Crystal record: Li3AgPb4Te4F4 (I-42m)

This crystal was built from AgPbTeF (P4/nmm) by replacing 75% of the Ag by Li in an ordered pattern.

VASP relaxed the cell in HSE06, with PBE PAW potentials (Li_sv, F, Ag, Te_GW, Pb_d), a 520 eV cutoff, Gaussian smearing of 0.02 eV, 25% exact exchange screened at 0.2 1/Å, and energies, forces and stresses corrected to twice the k-points along each axis by r2SCAN's change. A copy was also relaxed with r2SCAN (VASP) and the machine-learned potential PET-MAD-S 1.6.

Computing times, on virtual CPUs of a shared Intel Xeon server
Method | k-points | One run
HSE06 (VASP) | 2×2×2 | 4.7 min on 8 CPUs
r2SCAN (VASP) | 4×4×4 | 4.5 min on 8 CPUs
HSE12 (VASP) | 2×2×2 | 3.3 min on 8 CPUs
PET-MAD-S 1.6 | n/a | under 1 s on 1 CPU
One run is the wall time to compute the 16-atom cell from scratch, at fixed geometry with those k-points, plus any analysis of its bands, orbitals and charges, which differs between methods. Semilocal runs correct the energies, forces and stresses of HSE06 (VASP) for a coarse k-mesh, and a single run's time leaves them out.

Spin-orbit coupling is left out of the properties listed below, though the crystal holds Pb and Te. The HSE06 k-mesh is coarse, which can put its gap about 0.1 eV off.

Property | Method and value
Band gap (eV) | HSE06 gives 1.68, r2SCAN gives 1.32
Formation energy (eV/atom) | HSE06 gives −1.324, r2SCAN gives −1.408, PET-MAD-S 1.6 gives −1.409
Volume per atom (Å³) | HSE06 gives 22.20, r2SCAN gives 22.19, PET-MAD-S 1.6 gives 22.25
Bulk modulus (GPa) | PET-MAD-S 1.6 gives 45

In HSE06 the gap is indirect; the conduction edge is mainly Pb p.

At 0 K, PET-MAD-S 1.6 finds no imaginary vibration in a supercell of 64 atoms. Its HSE06 energy of mixing from AgPbTeF and LiPbTeF in the P4/nmm structure is −4 meV/atom.

The crystal is tetragonal (I-42m). Its primitive cell in extended XYZ format, in Å:
16
Lattice="-4.2771 4.2771 0 -4.2771 -4.2771 0 4.2771 0 9.71" pbc="T T T"
F 0 0 4.84
F -4.277 0 4.87
F -2.139 -2.139 4.855
F -2.139 2.139 4.855
Li 0 0 0
Li -2.139 -2.139 0
Li -2.139 2.139 0
Ag -4.277 0 0
Te 2.193 0 7.905
Te -2.193 0 7.905
Te -4.277 -2.193 1.805
Te -4.277 2.193 1.805
Pb -6.383 0 3.415
Pb -2.172 0 3.415
Pb 0 2.106 6.295
Pb 0 -2.106 6.295